Crystal record: LaAgAl6 (P4/mmm)

LaAgAl6 was built from SrAgAl6 (P4/mmm) by replacing Sr by La.

How was it computed?
r2SCAN: meta-GGA DFT (our DFT code), gave the structure
PBEsol: plane-wave DFT (our DFT code), relaxed for itself

Computing times, on virtual CPUs of a shared AMD EPYC server
Method | k-points | One run
r2SCAN (our DFT code) | 9×9×5 | 47 s on 1 CPU
PBEsol (our DFT code) | 9×9×5 | 28 s on 1 CPU
r2SCAN+SOC (our DFT code) | 9×9×5 | 60 s on 1 CPU
r2SCAN-L (VASP) | 9×9×5 | not given
HSE06 (our DFT code) | 7×7×4 | 61 s on 2 CPUs
HISS+SOC (our DFT code) | 7×7×4 | 2.2 min on 8 CPUs
One run is the wall time to compute the 8-atom cell from scratch, at fixed geometry with those k-points, plus any analysis of its bands, orbitals and charges, which differs between methods.

The resistivity is only the part that phonons cause in a perfect, ordered crystal, by the Boltzmann equation with harmonic phonons and no thermal expansion. In tests, half of 74 compounds measured 1.1 to 2 times r2SCAN's value, or 1.2 to 2.1 times PBEsol's, in part from their defects. A quarter measured more, carbides often several times as much, and a few about a third less than was computed. The mean over directions is the inverse of the mean conductivity, and is near a polycrystal's value.

Where are the atoms?
The crystal is tetragonal (P4/mmm). Its primitive cell in POSCAR format:
LaAgAl6
1.0
4.4686 0 0
0 4.4686 0
0 0 8.1491
Al La Ag
6 1 1
Direct
0.5 0.5 0.1543
0.5 0.5 0.8457
0 0.5 0.3284
0 0.5 0.6716
0.5 0 0.3284
0.5 0 0.6716
0 0 0
0 0 0.5

What does the calculation predict?
Property | Method and value
Formation energy (eV/atom) | r2SCAN gives −0.268, PBEsol gives −0.243
Volume per atom (Å³) | r2SCAN gives 20.34, PBEsol gives 20.00
Resistivity from phonons at 300 K (mean over directions), in μΩ cm | r2SCAN gives 26.4, PBEsol gives 25.8
Bulk modulus (GPa) | PBEsol gives 79

It has no band gap in r2SCAN. It has none in HSE06 or HISS+SOC either.

What is known of its stability?
At 0 K, r2SCAN finds no imaginary vibration in a supercell of 144 atoms, though the machine-learned potential PET-OMat-S finds it unstable, with imaginary vibration in a supercell of 32 atoms (down to 41i cm⁻¹).